ZnAlGaSeTe3 (P1)

ZnAlGaSeTe3 was built from ZnAl2SeTe3 (P1) by replacing 50% of the Al by Ga in an ordered pattern.

Structure relaxed by PBEsol in the program VASP. Relaxed separately: the hybrid HSE06 (VASP), the machine-learned potential PET-OMat-S and r2SCAN (GPAW).

Computing times, on virtual CPUs of a shared Intel Xeon server
Method | k-points | One run
PBEsol (VASP) | 5×5×4 | not given
r2SCAN (GPAW) | 5×5×4 | 3.5 min on 4 CPUs
HSEsol (VASP) | 3×3×2 | not given
HSE06 (VASP) | 3×3×2 | not given
PET-OMat-S | n/a | under 1 s on 1 CPU
One run is the wall time to compute the 7-atom cell from scratch, at fixed geometry with those k-points, plus any analysis of its bands, orbitals and charges, which differs between methods. Semilocal runs correct the energies, forces and stresses of HSEsol (VASP) and HSE06 (VASP) for a coarse k-mesh, and a single run's time leaves them out.

Spin-orbit coupling is left out of the properties listed below, though the crystal holds Te. The HSE06 k-mesh is coarse, which can put its gap about 0.05 eV off.

The crystal is triclinic (P1). Its primitive cell in extended XYZ format, in Å:
7
Lattice="5.8487 0.0032 -0.0067 -0.1021 5.8537 0.0065 -2.7957 -2.9641 5.7833" pbc="T T T"
Ga 0.008 2.792 2.821
Al 2.752 2.807 0.018
Zn 0.006 0.017 0.002
Se 1.477 1.355 1.476
Te -1.599 1.247 4.209
Te 1.617 -1.408 4.194
Te 4.193 4.398 1.548

Al has 1 Se at 2.42 and 3 Te at 2.63 to 2.64 Å; Zn has 1 Se at 2.47 and 3 Te at 2.63 to 2.65 Å; Ga has 1 Se at 2.46 and 3 Te at 2.63 Å.

Property | PBEsol | HSE06 | PET-OMat-S | r2SCAN
Band gap (eV) | 1.24 | 2.24 | n/a | 1.76
Formation energy (eV/atom) | −0.439 | −0.620 | −0.498 | n/a
Volume per atom (Å³) | 28.29 | 29.31 | 30.04 | 29.11
Bulk modulus (GPa) | 36 | n/a | 31 | 37
Harmonic-mean electron mass (m_e) | 0.382 | 0.405 | n/a | n/a
Harmonic-mean hole mass (m_e) | 0.26 | 0.31 | n/a | n/a
Shear modulus (GPa) | 22 | n/a | 20 | 23

In PBEsol the gap is indirect; the valence edge is mainly Te p; the conduction edge is mainly Ga s and Te p. Local-orbital vdW-DF2 in the program SIESTA disagrees on the harmonic-mean electron mass, giving 0.124 m_e.

At 0 K, PBEsol finds no imaginary vibration at the zone centre.